Relaxed structures: Si11C

One point defect at a time was put into Si11C: Si vacancy (site 4 of 6); Si vacancy (site 5 of 6). The perfect cell has 48 atoms. Its lattice was held, and the atoms relaxed.

A neutral Si vacancy (site 4 of 6) in Si11C (P-4m2), 48-atom cell, relaxed in r2SCAN:
{"group": "Imm2", "cell": {"a": 7.441, "b": 7.441, "c": 31.738}, "sites": [["C", "2a", 0, 0, 0.2503], ["C", "2a", 0, 0, 0.7506], ["C", "2b", 0, 0.5, 0.2504], ["C", "2b", 0, 0.5, 0.7504], ["Si", "2a", 0, 0, 0.088], ["Si", "2a", 0, 0, 0.4147], ["Si", "2a", 0, 0, 0.5876], ["Si", "2a", 0, 0, 0.9116], ["Si", "2b", 0, 0.5, 0.0872], ["Si", "2b", 0, 0.5, 0.5877], ["Si", "2b", 0, 0.5, 0.9122], ["Si", "4c", 0.2364, 0.5, 0.4535], ["Si", "4c", 0.2471, 0.5, 0.957], ["Si", "4c", 0.2476, 0, 0.2806], ["Si", "4c", 0.2484, 0.5, 0.2814], ["Si", "4c", 0.2494, 0.5, 0.6319], ["Si", "4c", 0.2495, 0.5, 0.1315], ["Si", "4d", 0, 0.2452, 0.3691], ["Si", "4d", 0, 0.2476, 0.0434], ["Si", "4d", 0, 0.2491, 0.7195], ["Si", "4d", 0, 0.2501, 0.5436], ["Si", "4d", 0, 0.2505, 0.2192], ["Si", "4d", 0, 0.2505, 0.8682], ["Si", "8e", 0.2477, 0.2495, 0.3254], ["Si", "8e", 0.2492, 0.255, 0.4991], ["Si", "8e", 0.2496, 0.2494, 0.6754]]}

A neutral Si vacancy (site 4 of 6) in Si11C (P-4m2), 48-atom cell, relaxed in PBEsol:
{"group": "Imm2", "cell": {"a": 7.426, "b": 7.426, "c": 31.61}, "sites": [["C", "2a", 0, 0, 0.251], ["C", "2a", 0, 0, 0.751], ["C", "2b", 0, 0.5, 0.2507], ["C", "2b", 0, 0.5, 0.7515], ["Si", "2a", 0, 0, 0.0879], ["Si", "2a", 0, 0, 0.4127], ["Si", "2a", 0, 0, 0.5875], ["Si", "2a", 0, 0, 0.9129], ["Si", "2b", 0, 0.5, 0.0855], ["Si", "2b", 0, 0.5, 0.5878], ["Si", "2b", 0, 0.5, 0.9121], ["Si", "4c", 0.2157, 0.5, 0.4497], ["Si", "4c", 0.2451, 0, 0.2812], ["Si", "4c", 0.2479, 0.5, 0.1314], ["Si", "4c", 0.2493, 0.5, 0.2812], ["Si", "4c", 0.2495, 0.5, 0.6322], ["Si", "4c", 0.2498, 0.5, 0.9566], ["Si", "4d", 0, 0.2442, 0.0418], ["Si", "4d", 0, 0.2487, 0.868], ["Si", "4d", 0, 0.2488, 0.7207], ["Si", "4d", 0, 0.2503, 0.5434], ["Si", "4d", 0, 0.2511, 0.2203], ["Si", "4d", 0, 0.2673, 0.3724], ["Si", "8e", 0.2436, 0.2512, 0.3262], ["Si", "8e", 0.2463, 0.2596, 0.4977], ["Si", "8e", 0.2498, 0.2491, 0.6759]]}

A neutral Si vacancy (site 5 of 6) in Si11C (P-4m2), 48-atom cell, relaxed in r2SCAN:
{"group": "I-4m2", "cell": {"a": 7.441, "c": 31.738}, "sites": [["C", "8h", 0.2498, 0.2502, 0.25], ["Si", "2b", 0, 0, 0.5], ["Si", "4e", 0, 0, 0.1752], ["Si", "4e", 0, 0, 0.325], ["Si", "4f", 0, 0.5, 0.1753], ["Si", "4f", 0, 0.5, 0.5015], ["Si", "4f", 0, 0.5, 0.6751], ["Si", "8i", 0, 0.2441, 0.0418], ["Si", "8i", 0, 0.2485, 0.5443], ["Si", "8i", 0, 0.2496, 0.2192], ["Si", "8i", 0, 0.2497, 0.7191], ["Si", "8i", 0, 0.2497, 0.8687], ["Si", "8i", 0, 0.2516, 0.3687], ["Si", "16j", 0.2464, 0.2495, 0.0869]]}

A neutral Si vacancy (site 5 of 6) in Si11C (P-4m2), 48-atom cell, relaxed in PBEsol:
{"group": "I-4m2", "cell": {"a": 7.426, "c": 31.61}, "sites": [["C", "8h", 0.2492, 0.2508, 0.25], ["Si", "2b", 0, 0, 0.5], ["Si", "4e", 0, 0, 0.1753], ["Si", "4e", 0, 0, 0.3271], ["Si", "4f", 0, 0.5, 0.0007], ["Si", "4f", 0, 0.5, 0.175], ["Si", "4f", 0, 0.5, 0.6749], ["Si", "8i", 0, 0.2164, 0.0359], ["Si", "8i", 0, 0.2485, 0.7192], ["Si", "8i", 0, 0.2492, 0.869], ["Si", "8i", 0, 0.2498, 0.2196], ["Si", "8i", 0, 0.2517, 0.5442], ["Si", "8i", 0, 0.2558, 0.3707], ["Si", "16j", 0.2394, 0.2457, 0.0849]]}
